Relaxed structures: Cs4TeHI

In Cs4TeHI, a fraction x of the Cs atoms was replaced by Rb. Every composition used one cell of 7 atoms with 4 of these sites, and the atoms and the lattice relaxed.

Cs4TeHI (I4mm), relaxed in PBEsol+D3(BJ) (GPAW):
{"group": "I4mm", "cell": {"a": 5.464, "c": 19.655}, "sites": [["Cs", "2a", 0, 0, 0.0016], ["Cs", "2a", 0, 0, 0.6507], ["Cs", "4b", 0, 0.5, 0.337], ["H", "2a", 0, 0, 0.7985], ["I", "2a", 0, 0, 0.1925], ["Te", "2a", 0, 0, 0.465]]}

Cs4TeHI (I4mm), relaxed in rev-vdW-DF2 (CP2K):
{"group": "I4mm", "cell": {"a": 5.716, "c": 20.191}, "sites": [["Cs", "2a", 0, 0, 0.6509], ["Cs", "2a", 0, 0, 0.9996], ["Cs", "4b", 0, 0.5, 0.3369], ["H", "2a", 0, 0, 0.8026], ["I", "2a", 0, 0, 0.1916], ["Te", "2a", 0, 0, 0.4639]]}

Cs3RbTeHI (I4mm), relaxed in PBEsol (our DFT code):
{"group": "I4mm", "cell": {"a": 5.549, "c": 19.971}, "sites": [["Cs", "2a", 0, 0, 0.6504], ["Cs", "4b", 0, 0.5, 0.3373], ["H", "2a", 0, 0, 0.7989], ["I", "2a", 0, 0, 0.1897], ["Rb", "2a", 0, 0, 0.0038], ["Te", "2a", 0, 0, 0.4649]]}

Cs3RbTeHI (I4mm), relaxed in r2SCAN (our DFT code):
{"group": "I4mm", "cell": {"a": 5.677, "c": 20.221}, "sites": [["Cs", "2a", 0, 0, 0.6506], ["Cs", "4b", 0, 0.5, 0.3371], ["H", "2a", 0, 0, 0.8016], ["I", "2a", 0, 0, 0.1887], ["Rb", "2a", 0, 0, 0.0021], ["Te", "2a", 0, 0, 0.4651]]}

Cs3RbTeHI (I4mm), relaxed in PBEsol+D3(BJ) (GPAW):
{"group": "I4mm", "cell": {"a": 5.368, "c": 19.756}, "sites": [["Cs", "2a", 0, 0, 0.65], ["Cs", "4b", 0, 0.5, 0.3374], ["H", "2a", 0, 0, 0.7954], ["I", "2a", 0, 0, 0.1902], ["Rb", "2a", 0, 0, 0.0053], ["Te", "2a", 0, 0, 0.4666]]}

Cs2Rb2TeHI (Imm2), relaxed in PBEsol (our DFT code):
{"group": "Imm2", "cell": {"a": 5.541, "b": 5.58, "c": 19.25}, "sites": [["Cs", "2a", 0, 0, 0.8369], ["Cs", "2b", 0, 0.5, 0], ["H", "2b", 0, 0.5, 0.7993], ["I", "2b", 0, 0.5, 0.1943], ["Rb", "2a", 0, 0, 0.3354], ["Rb", "2b", 0, 0.5, 0.6515], ["Te", "2b", 0, 0.5, 0.4649]]}

Cs2Rb2TeHI (Imm2), relaxed in r2SCAN (our DFT code):
{"group": "Imm2", "cell": {"a": 5.646, "b": 5.677, "c": 19.538}, "sites": [["Cs", "2a", 0, 0, 0.8366], ["Cs", "2b", 0, 0.5, 0.9989], ["H", "2b", 0, 0.5, 0.8003], ["I", "2b", 0, 0.5, 0.194], ["Rb", "2a", 0, 0, 0.3356], ["Rb", "2b", 0, 0.5, 0.6516], ["Te", "2b", 0, 0.5, 0.4653]]}

Cs2Rb2TeHI (Imm2), relaxed in PBEsol+D3(BJ) (GPAW):
{"group": "Imm2", "cell": {"a": 5.383, "b": 5.403, "c": 18.965}, "sites": [["Cs", "2a", 0, 0, 0.0006], ["Cs", "2b", 0, 0.5, 0.8375], ["H", "2a", 0, 0, 0.7972], ["I", "2a", 0, 0, 0.1939], ["Rb", "2a", 0, 0, 0.6518], ["Rb", "2b", 0, 0.5, 0.3348], ["Te", "2a", 0, 0, 0.4665]]}

Cs2Rb2TeHI (Imm2), relaxed in rev-vdW-DF2 (CP2K):
{"group": "Imm2", "cell": {"a": 5.602, "b": 5.63, "c": 19.522}, "sites": [["Cs", "2a", 0, 0, 0.8368], ["Cs", "2b", 0, 0.5, 0.0001], ["H", "2b", 0, 0.5, 0.7992], ["I", "2b", 0, 0.5, 0.1938], ["Rb", "2a", 0, 0, 0.3353], ["Rb", "2b", 0, 0.5, 0.6514], ["Te", "2b", 0, 0.5, 0.4656]]}

CsRb3TeHI (Imm2), relaxed in PBEsol (our DFT code):
{"group": "Imm2", "cell": {"a": 5.439, "b": 5.488, "c": 19.303}, "sites": [["Cs", "2a", 0, 0, 0.837], ["H", "2b", 0, 0.5, 0.7971], ["I", "2b", 0, 0.5, 0.1913], ["Rb", "2a", 0, 0, 0.3358], ["Rb", "2b", 0, 0.5, 0.0035], ["Rb", "2b", 0, 0.5, 0.6513], ["Te", "2b", 0, 0.5, 0.4665]]}

CsRb3TeHI (Imm2), relaxed in PBEsol+D3(BJ) (GPAW):
{"group": "Imm2", "cell": {"a": 5.27, "b": 5.293, "c": 19.054}, "sites": [["Cs", "2b", 0, 0.5, 0.8379], ["H", "2a", 0, 0, 0.7943], ["I", "2a", 0, 0, 0.191], ["Rb", "2a", 0, 0, 0.0043], ["Rb", "2a", 0, 0, 0.6513], ["Rb", "2b", 0, 0.5, 0.335], ["Te", "2a", 0, 0, 0.4684]]}

Rb4TeHI (I4mm), relaxed in PBEsol (our DFT code):
{"group": "I4mm", "cell": {"a": 5.408, "c": 18.92}, "sites": [["H", "2a", 0, 0, 0.8036], ["I", "2a", 0, 0, 0.1925], ["Rb", "2a", 0, 0, 0.6515], ["Rb", "2a", 0, 0, 0.9993], ["Rb", "4b", 0, 0.5, 0.3358], ["Te", "2a", 0, 0, 0.4637]]}

Rb4TeHI (I4mm), relaxed in r2SCAN (our DFT code):
{"group": "I4mm", "cell": {"a": 5.487, "c": 19.15}, "sites": [["H", "2a", 0, 0, 0.805], ["I", "2a", 0, 0, 0.1921], ["Rb", "2a", 0, 0, 0.6516], ["Rb", "2a", 0, 0, 0.9982], ["Rb", "4b", 0, 0.5, 0.3357], ["Te", "2a", 0, 0, 0.4639]]}

Rb4TeHI (I4mm), relaxed in PBEsol+D3(BJ) (GPAW):
{"group": "I4mm", "cell": {"a": 5.248, "c": 18.574}, "sites": [["H", "2a", 0, 0, 0.8021], ["I", "2a", 0, 0, 0.1921], ["Rb", "2a", 0, 0, 0.6521], ["Rb", "2a", 0, 0, 0.9997], ["Rb", "4b", 0, 0.5, 0.3355], ["Te", "2a", 0, 0, 0.4653]]}
